Relaxed structures: Mo2SSe2Te

Biaxial strain was applied to Mo2SSe2Te in the (001) plane. Positive strain is tensile. Indices refer to the conventional cell of the ordered crystal (P21/m). The atoms and the rest of the lattice relaxed, so that the only stress is the imposed one.

Mo2SSe2Te (P21/m), -1.2% biaxial strain in the (001) plane, relaxed in r2SCAN+D3(BJ) (VASP):
{"group": "P2_1/m", "cell": {"a": 5.669, "b": 3.286, "c": 13.673, "beta": 93.39}, "sites": [["Mo", "2e", 0.2214, 0.25, 0.7583], ["Mo", "2e", 0.2908, 0.25, 0.241], ["S", "2e", 0.3669, 0.75, 0.6489], ["Se", "2e", 0.0996, 0.75, 0.1219], ["Se", "2e", 0.3978, 0.75, 0.8831], ["Te", "2e", 0.1384, 0.75, 0.3814]]}

Mo2SSe2Te (P21/m), -1.2% biaxial strain in the (001) plane, relaxed in PBE+D3(BJ) (VASP):
{"group": "P2_1/m", "cell": {"a": 5.626, "b": 3.264, "c": 13.344, "beta": 93.37}, "sites": [["Mo", "2e", 0.2233, 0.25, 0.7575], ["Mo", "2e", 0.2879, 0.25, 0.2412], ["S", "2e", 0.3695, 0.75, 0.6447], ["Se", "2e", 0.0967, 0.75, 0.1178], ["Se", "2e", 0.3998, 0.75, 0.8867], ["Te", "2e", 0.1373, 0.75, 0.3866]]}

Mo2SSe2Te (P21/m), +1.2% biaxial strain in the (001) plane, relaxed in r2SCAN+D3(BJ) (VASP):
{"group": "P2_1/m", "cell": {"a": 5.807, "b": 3.366, "c": 13.446, "beta": 93.02}, "sites": [["Mo", "2e", 0.2293, 0.25, 0.7586], ["Mo", "2e", 0.2864, 0.25, 0.2406], ["S", "2e", 0.3755, 0.75, 0.649], ["Se", "2e", 0.0955, 0.75, 0.122], ["Se", "2e", 0.4009, 0.75, 0.8839], ["Te", "2e", 0.1296, 0.75, 0.3805]]}

Mo2SSe2Te (P21/m), +1.2% biaxial strain in the (001) plane, relaxed in PBE+D3(BJ) (VASP):
{"group": "P2_1/m", "cell": {"a": 5.763, "b": 3.343, "c": 13.097, "beta": 92.98}, "sites": [["Mo", "2e", 0.2298, 0.25, 0.7578], ["Mo", "2e", 0.2849, 0.25, 0.2406], ["S", "2e", 0.3769, 0.75, 0.6447], ["Se", "2e", 0.094, 0.75, 0.1178], ["Se", "2e", 0.4015, 0.75, 0.8878], ["Te", "2e", 0.1296, 0.75, 0.3859]]}

Mo2SSe2Te (P21/m), +2.4% biaxial strain in the (001) plane, relaxed in r2SCAN+D3(BJ) (VASP):
{"group": "P2_1/m", "cell": {"a": 5.876, "b": 3.406, "c": 13.325, "beta": 92.89}, "sites": [["Mo", "2e", 0.2318, 0.25, 0.7586], ["Mo", "2e", 0.2856, 0.25, 0.2404], ["S", "2e", 0.3783, 0.75, 0.6489], ["Se", "2e", 0.0946, 0.75, 0.122], ["Se", "2e", 0.4014, 0.75, 0.8844], ["Te", "2e", 0.127, 0.75, 0.3803]]}

Mo2SSe2Te (P21/m), +2.4% biaxial strain in the (001) plane, relaxed in PBE+D3(BJ) (VASP):
{"group": "P2_1/m", "cell": {"a": 5.831, "b": 3.383, "c": 12.967, "beta": 92.86}, "sites": [["Mo", "2e", 0.233, 0.25, 0.7579], ["Mo", "2e", 0.2834, 0.25, 0.2404], ["S", "2e", 0.3803, 0.75, 0.6445], ["Se", "2e", 0.0923, 0.75, 0.1177], ["Se", "2e", 0.4027, 0.75, 0.8883], ["Te", "2e", 0.1264, 0.75, 0.3857]]}

Mo2SSe2Te (P21/m), +2.4% biaxial strain in the (001) plane, other dimensions held, relaxed in r2SCAN+D3(BJ) (VASP):
{"group": "P2_1/m", "cell": {"a": 5.876, "b": 3.406, "c": 13.554, "beta": 93.23}, "sites": [["Mo", "2e", 0.2296, 0.25, 0.7591], ["Mo", "2e", 0.2877, 0.25, 0.2402], ["S", "2e", 0.3743, 0.75, 0.6511], ["Se", "2e", 0.0955, 0.75, 0.1236], ["Se", "2e", 0.4012, 0.75, 0.8828], ["Te", "2e", 0.1305, 0.75, 0.378]]}

Mo2SSe2Te (P21/m), +2.4% biaxial strain in the (001) plane, other dimensions held, relaxed in PBE+D3(BJ) (VASP):
{"group": "P2_1/m", "cell": {"a": 5.831, "b": 3.383, "c": 13.222, "beta": 93.23}, "sites": [["Mo", "2e", 0.2307, 0.25, 0.7582], ["Mo", "2e", 0.2855, 0.25, 0.2405], ["S", "2e", 0.3759, 0.75, 0.6468], ["Se", "2e", 0.0932, 0.75, 0.1197], ["Se", "2e", 0.4026, 0.75, 0.8863], ["Te", "2e", 0.13, 0.75, 0.3833]]}
